Relaxed structures: LuZr

A uniaxial stress strained LuZr along [010]. Positive strain is tensile. Indices refer to the conventional cell of the ordered crystal (Cm). On the hexagonal axes of the simpler crystal in which Zr and Lu aren't told apart, [010] is of the type <11-20>. The atoms and the rest of the lattice relaxed, so that the only stress is the imposed one.

LuZr (Cm), -0.8% uniaxial strain along [010], relaxed in PBEsol:
{"group": "Cm", "cell": {"a": 11.947, "b": 3.268, "c": 11.497, "beta": 119.16}, "sites": [["Lu", "2a", 0.1203, 0.5, 0.6477], ["Lu", "2a", 0.1291, 0, 0.3916], ["Lu", "2a", 0.3705, 0, 0.3497], ["Lu", "2a", 0.3779, 0, 0.858], ["Zr", "2a", 0.1237, 0.5, 0.1385], ["Zr", "2a", 0.126, 0, 0.9025], ["Zr", "2a", 0.3744, 0.5, 0.1018], ["Zr", "2a", 0.378, 0.5, 0.6103]]}

LuZr (Cm), -1.6% uniaxial strain along [010], relaxed in PBEsol:
{"group": "Cm", "cell": {"a": 11.969, "b": 3.242, "c": 11.513, "beta": 119.14}, "sites": [["Lu", "2a", 0.1222, 0.5, 0.1416], ["Lu", "2a", 0.1294, 0.5, 0.6499], ["Lu", "2a", 0.3709, 0.5, 0.6088], ["Lu", "2a", 0.3797, 0, 0.3528], ["Zr", "2a", 0.122, 0, 0.3894], ["Zr", "2a", 0.1256, 0, 0.8977], ["Zr", "2a", 0.374, 0.5, 0.098], ["Zr", "2a", 0.3762, 0, 0.8619]]}

LuZr (Cm), -2.4% uniaxial strain along [010], relaxed in PBEsol:
{"group": "Cm", "cell": {"a": 11.992, "b": 3.215, "c": 11.529, "beta": 119.11}, "sites": [["Lu", "2a", 0.1223, 0.5, 0.1411], ["Lu", "2a", 0.1293, 0.5, 0.6494], ["Lu", "2a", 0.3709, 0.5, 0.6092], ["Lu", "2a", 0.3796, 0, 0.3532], ["Zr", "2a", 0.122, 0, 0.3891], ["Zr", "2a", 0.1256, 0, 0.8973], ["Zr", "2a", 0.3741, 0.5, 0.0984], ["Zr", "2a", 0.3762, 0, 0.8623]]}

LuZr (Cm), -2.4% uniaxial strain along [010], other dimensions held, relaxed in PBEsol:
{"group": "Cm", "cell": {"a": 11.925, "b": 3.215, "c": 11.479, "beta": 119.19}, "sites": [["Lu", "2a", 0.1225, 0.5, 0.1414], ["Lu", "2a", 0.1292, 0.5, 0.6493], ["Lu", "2a", 0.3709, 0.5, 0.6091], ["Lu", "2a", 0.3795, 0, 0.3532], ["Zr", "2a", 0.1221, 0, 0.3893], ["Zr", "2a", 0.1255, 0, 0.8973], ["Zr", "2a", 0.3741, 0.5, 0.0985], ["Zr", "2a", 0.3762, 0, 0.862]]}
